Relaxed structures: LiCoAs

Films of LiCoAs were cut with (001) or (100) faces. Each has the bulk's composition, and bare surfaces. Indices refer to the conventional cell of the ordered crystal (P4/nmm). The in-plane lattice was held at the bulk's, and all atoms relaxed.

LiCoAs (P4/nmm), relaxed in PBE (VASP):
{"group": "P4/nmm", "origin": 2, "cell": {"a": 3.75, "c": 6.107}, "sites": [["As", "2c", 0.25, 0.25, 0.2311], ["Co", "2a", 0.25, 0.75, 0], ["Li", "2c", 0.25, 0.25, 0.6708]]}

The (001) surface of LiCoAs (P4/nmm), 12.3 Å film, relaxed in PBE (VASP):
12
Lattice="3.7495 0 0 0 3.7495 0 0 0 23.184" pbc="T T F"
Li 0 1.875 6.616
As 1.875 0 7.111
Co 0 0 8.535
Co 1.875 1.875 8.535
As 0 1.875 9.942
Li 1.875 0 10.541
Li 0 1.875 12.643
As 1.875 0 13.242
Co 0 0 14.649
Co 1.875 1.875 14.649
As 0 1.875 16.073
Li 1.875 0 16.568

The (100) surface of LiCoAs (P4/nmm), 9.4 Å film, relaxed in PBE (VASP):
15
Lattice="3.7495 0 0 0 6.1075 0 0 0 20.5065" pbc="T T F"
As 0 1.282 6.305
Li 0 4.124 6.381
Co 1.875 0.11 6.664
Li 1.875 2.036 8.289
As 1.875 4.706 8.358
Co 0 6.099 8.386
As 0 1.368 10.253
Li 0 4.077 10.253
Co 1.875 6.1 10.253
As 1.875 4.706 12.148
Co 0 6.099 12.121
Li 1.875 2.036 12.218
Co 1.875 0.11 13.843
Li 0 4.124 14.125
As 0 1.282 14.201
